Crystal record: RuIrNi2Al4 (Pmm2)

The starting structure is that of NiAl (Pm-3m), with 1/4 of the Ni replaced by Ir and 1/4 of the Ni replaced by Ru in one ordered arrangement.

Method
VASP relaxed the cell in r2SCAN, with PBE PAW potentials (Al, Ni, Ru_pv, Ir), a 450 eV cutoff, Gaussian smearing of 0.1 eV. A copy was also relaxed with the machine-learned potential PET-OMat-S.

Computing times, on virtual CPUs of a shared Intel Xeon server
Method | k-points | One run
r2SCAN (VASP) | 12×9×5 | not given
r2SCAN (GPAW) | 12×9×5 | 4 min on 8 CPUs
TPSS (VASP) | 12×9×5 | not given
PET-OMat-S | n/a | under 1 s on 1 CPU
One run is the wall time to compute the 8-atom cell from scratch, at fixed geometry with those k-points, plus any analysis of its bands, orbitals and charges, which differs between methods.

The properties listed below are for a state with no moment on Ni. The density of states is a broadened average over interpolated bands, and can be 20% or more from the value at the Fermi level itself. The k-mesh alone can make changes of about 3% in the density of states, so its trend here is hardly resolved.

Structure
The crystal is orthorhombic (Pmm2). Its primitive cell in fractional coordinates:
a, b, c = 2.982, 4.112, 8.222 Å; α, β, γ = 90°, 90°, 90°
Al 0.5 0 0.7458
Al 0.5 0.5 0.5084
Al 0.5 0 0.2498
Al 0.5 0.5 0.9945
Ni 0 0.5 0.7465
Ni 0 0 0.503
Ru 0 0 0.993
Ir 0 0.5 0.2588

Properties
Property | Method and value
Formation energy (eV/atom) | r2SCAN gives −0.816, PET-OMat-S gives −0.744
Volume per atom (Å³) | r2SCAN gives 12.60, PET-OMat-S gives 12.89
Bulk modulus (GPa) | PET-OMat-S gives 183
Density of states at E_F (states/eV per atom) | r2SCAN gives 0.41

It has no band gap in r2SCAN.

Stability
At 0 K, PET-OMat-S finds no imaginary vibration in a supercell of 64 atoms.